Relaxed structures: Mg3Sn4GeO8

In Mg3Sn4GeO8 at 3 GPa, every Mg atom was replaced by Cu, Zn or Cd. Each began in the structure of Mg3Sn4GeO8, and the atoms and the lattice relaxed at 3 GPa within its symmetry.

Mg3Sn4GeO8 (Pm), at 3 GPa, relaxed in r2SCAN+rVV10 (VASP):
{"group": "Pm", "cell": {"a": 6.029, "b": 3.335, "c": 11.791, "beta": 92.57}, "sites": [["Ge", "1a", 0.6972, 0, 0.1896], ["Mg", "1a", 0.0123, 0, 0.9727], ["Mg", "1b", 0.484, 0.5, 0.0066], ["Mg", "1b", 0.8352, 0.5, 0.7302], ["O", "1a", 0.1238, 0, 0.1405], ["O", "1a", 0.2452, 0, 0.5715], ["O", "1a", 0.6833, 0, 0.0277], ["O", "1a", 0.9615, 0, 0.7882], ["O", "1b", 0.1802, 0.5, 0.9513], ["O", "1b", 0.5021, 0.5, 0.178], ["O", "1b", 0.5071, 0.5, 0.696], ["O", "1b", 0.8619, 0.5, 0.5664], ["Sn", "1a", 0.3253, 0, 0.7836], ["Sn", "1a", 0.9491, 0, 0.4671], ["Sn", "1b", 0.1786, 0.5, 0.2439], ["Sn", "1b", 0.4532, 0.5, 0.5205]]}

Mg3Sn4GeO8 (Pm), at 3 GPa, relaxed in SCAN+rVV10 (VASP):
{"group": "Pm", "cell": {"a": 6.007, "b": 3.344, "c": 11.718, "beta": 92.62}, "sites": [["Ge", "1a", 0.6999, 0, 0.1913], ["Mg", "1a", 0.0113, 0, 0.9725], ["Mg", "1b", 0.4829, 0.5, 0.0084], ["Mg", "1b", 0.8368, 0.5, 0.7287], ["O", "1a", 0.1233, 0, 0.1418], ["O", "1a", 0.2451, 0, 0.5711], ["O", "1a", 0.6815, 0, 0.0282], ["O", "1a", 0.9607, 0, 0.7876], ["O", "1b", 0.1786, 0.5, 0.953], ["O", "1b", 0.5035, 0.5, 0.1804], ["O", "1b", 0.5075, 0.5, 0.6956], ["O", "1b", 0.86, 0.5, 0.5635], ["Sn", "1a", 0.3273, 0, 0.7837], ["Sn", "1a", 0.9498, 0, 0.4638], ["Sn", "1b", 0.1797, 0.5, 0.2454], ["Sn", "1b", 0.4523, 0.5, 0.5188]]}

Zn3Sn4GeO8 (Pm), at 3 GPa, relaxed in rev-vdW-DF2 (VASP):
{"group": "Pm", "cell": {"a": 6.111, "b": 3.362, "c": 11.83, "beta": 92.57}, "sites": [["Ge", "1a", 0.7005, 0, 0.1909], ["O", "1a", 0.1122, 0, 0.1435], ["O", "1a", 0.2471, 0, 0.5717], ["O", "1a", 0.683, 0, 0.0267], ["O", "1a", 0.9542, 0, 0.7908], ["O", "1b", 0.1857, 0.5, 0.9475], ["O", "1b", 0.5038, 0.5, 0.179], ["O", "1b", 0.5084, 0.5, 0.6967], ["O", "1b", 0.8545, 0.5, 0.5648], ["Sn", "1a", 0.3256, 0, 0.7812], ["Sn", "1a", 0.9537, 0, 0.4671], ["Sn", "1b", 0.1839, 0.5, 0.2464], ["Sn", "1b", 0.458, 0.5, 0.5195], ["Zn", "1a", 0.0117, 0, 0.9717], ["Zn", "1b", 0.4847, 0.5, 0.0021], ["Zn", "1b", 0.8331, 0.5, 0.7341]]}
